Relaxed structures: Cs2PtH6

In Cs2PtH6, one Pt atom in 4 was replaced by Cr, Fe or Sb. All runs used one cell of 36 atoms, in which the atoms and the lattice relaxed.

Cr substituting for Pt in Cs2PtH6 (Fm-3m), 1 in 4, spin-polarized, relaxed in PBEsol (GPAW):
{"group": "Pm-3m", "cell": {"a": 8.848}, "sites": [["Cr", "1a", 0, 0, 0], ["Cs", "8g", 0.2498, 0.2498, 0.2498], ["H", "6e", 0, 0, 0.1918], ["H", "6f", 0.1858, 0.5, 0.5], ["H", "12h", 0, 0.3142, 0.5], ["Pt", "3c", 0, 0.5, 0.5]]}

Fe substituting for Pt in Cs2PtH6 (Fm-3m), 1 in 4, spin-polarized, relaxed in PBEsol (GPAW):
{"group": "Pm-3m", "cell": {"a": 8.827}, "sites": [["Cs", "8g", 0.2489, 0.2489, 0.2489], ["Fe", "1a", 0, 0, 0], ["H", "6e", 0, 0, 0.1811], ["H", "6f", 0.1862, 0.5, 0.5], ["H", "12h", 0, 0.3138, 0.5], ["Pt", "3c", 0, 0.5, 0.5]]}

Sb substituting for Pt in Cs2PtH6 (Fm-3m), 1 in 4, spin-polarized, relaxed in PBEsol (GPAW):
{"group": "Pm-3m", "cell": {"a": 8.886}, "sites": [["Cs", "8g", 0.2529, 0.2529, 0.2529], ["H", "6e", 0, 0, 0.216], ["H", "6f", 0.185, 0.5, 0.5], ["H", "12h", 0, 0.315, 0.5], ["Pt", "3c", 0, 0.5, 0.5], ["Sb", "1a", 0, 0, 0]]}
